Relaxed structures: CoSi

In CoSi, one Si atom in 16 was replaced by Zn or Ge. All runs used one cell of 32 atoms, in which the atoms and the lattice relaxed.

Zn substituting for Si in CoSi (P213), 1 in 16, spin-polarized, relaxed in PBEsol (VASP):
{"group": "R3", "cell": {"a": 12.413, "c": 7.654}, "sites": [["Co", "3a", 0, 0, 0.0965], ["Co", "9b", 0.0007, 0.5006, 0.1053], ["Co", "9b", 0.0118, 0.6317, 0.6313], ["Co", "9b", 0.0143, 0.1364, 0.6402], ["Co", "9b", 0.035, 0.2142, 0.9665], ["Co", "9b", 0.1755, 0.4593, 0.9597], ["Si", "9b", 0.0008, 0.5016, 0.4063], ["Si", "9b", 0.0519, 0.8565, 0.1989], ["Si", "9b", 0.0529, 0.3558, 0.1965], ["Si", "9b", 0.1363, 0.1149, 0.8638], ["Si", "9b", 0.1486, 0.6981, 0.1965], ["Zn", "3a", 0, 0, 0.4082]]}
